Orthorhombic BaSr3Se3Te from first principles

This crystal was modelled from Ba4Se3Te (I4/mmm) by replacing 75% of the Ba by Sr in an ordered pattern.

We optimised the atoms and lattice with plane-wave HSE06 in VASP, keeping the symmetry. For comparison we relaxed it with r2SCAN (VASP) and the machine-learned potential PET-OMAD-S.

Computing times, on virtual CPUs of a shared Intel Xeon server
Method | k-points | One run
HSE06 (VASP) | 2×2×2 | 5.4 min on 4 CPUs
r2SCAN (VASP) | 6×6×6 | 3.5 min on 16 CPUs
PET-OMAD-S | n/a | under 1 s on 1 CPU
One run is the wall time to compute the 8-atom cell from scratch, at fixed geometry with those k-points, plus any analysis of its bands, orbitals and charges, which differs between methods. Semilocal runs correct the energies, forces and stresses of HSE06 (VASP) for a coarse k-mesh, and a single run's time leaves them out.

Spin-orbit coupling is left out of the properties listed below, though the crystal holds Te. The HSE06 k-mesh is coarse, which can put its gap about 0.1 eV off.

The crystal is orthorhombic (Immm). Its primitive cell in JSON:
{"lattice_angstrom": [[-3.2729, 3.2398, 6.4446], [3.2729, -3.2398, 6.4446], [3.2729, 3.2398, -6.4446]], "species": ["Se", "Se", "Se", "Te", "Sr", "Sr", "Sr", "Ba"], "fractional": [[0.5, 0.5, 0.0], [0.7439, 0.2439, 0.5], [0.2561, 0.7561, 0.5], [0.0, 0.0, 0.0], [0.5, 0.0, 0.5], [0.2586, 0.2586, 0.0], [0.7414, 0.7414, 0.0], [0.0, 0.5, 0.5]]}

Band gap (eV): HSE06 gives 2.72, r2SCAN gives 2.32
Formation energy (eV/atom): HSE06 gives −2.155, r2SCAN gives −2.252, PET-OMAD-S gives −1.942
Volume per atom (Å³): HSE06 gives 34.17, r2SCAN gives 34.35, PET-OMAD-S gives 33.01
Bulk modulus (GPa): HSE06 gives 39, r2SCAN gives 40, PET-OMAD-S gives 39

In HSE06 the gap is direct; the valence edge is mainly Te p and Se p; the conduction edge is mainly Sr d and Ba d.

At 0 K, PBEsol in the program GPAW finds no imaginary vibration at the zone centre. Its HSE06 energy of mixing from Ba4Se3Te and Sr4Se3Te in the I4/mmm structure is +21 meV/atom.